Relaxed structures: Rb2CaThSe4

In Rb2CaThSe4, a fraction x of the Rb atoms was replaced by Cs. Every composition used one cell of 8 atoms with 2 of these sites, and the atoms and the lattice relaxed.

Rb2CaThSe4 (P2/m), relaxed in r2SCAN+rVV10 (VASP):
{"group": "P2/m", "cell": {"a": 7.451, "b": 4.367, "c": 8.284, "beta": 107.66}, "sites": [["Ca", "1f", 0, 0.5, 0.5], ["Rb", "1a", 0, 0, 0], ["Rb", "1e", 0.5, 0.5, 0], ["Se", "2m", 0.2427, 0, 0.6995], ["Se", "2n", 0.2723, 0.5, 0.2979], ["Th", "1g", 0.5, 0, 0.5]]}

CsRbCaThSe4 (P2/m), relaxed in PBEsol (our DFT code):
{"group": "P2/m", "cell": {"a": 7.455, "b": 4.345, "c": 8.397, "beta": 107.1}, "sites": [["Ca", "1f", 0, 0.5, 0.5], ["Cs", "1a", 0, 0, 0], ["Rb", "1e", 0.5, 0.5, 0], ["Se", "2m", 0.2425, 0, 0.6952], ["Se", "2n", 0.2783, 0.5, 0.3054], ["Th", "1g", 0.5, 0, 0.5]]}

CsRbCaThSe4 (P2/m), relaxed in r2SCAN+rVV10 (VASP):
{"group": "P2/m", "cell": {"a": 7.505, "b": 4.373, "c": 8.477, "beta": 107.01}, "sites": [["Ca", "1f", 0, 0.5, 0.5], ["Cs", "1a", 0, 0, 0], ["Rb", "1e", 0.5, 0.5, 0], ["Se", "2m", 0.243, 0, 0.6956], ["Se", "2n", 0.2779, 0.5, 0.3052], ["Th", "1g", 0.5, 0, 0.5]]}

Cs2CaThSe4 (P2/m), relaxed in PBEsol (our DFT code):
{"group": "P2/m", "cell": {"a": 7.431, "b": 4.358, "c": 8.602, "beta": 107.08}, "sites": [["Ca", "1f", 0, 0.5, 0.5], ["Cs", "1a", 0, 0, 0], ["Cs", "1e", 0.5, 0.5, 0], ["Se", "2m", 0.24, 0, 0.6889], ["Se", "2n", 0.2773, 0.5, 0.3091], ["Th", "1g", 0.5, 0, 0.5]]}
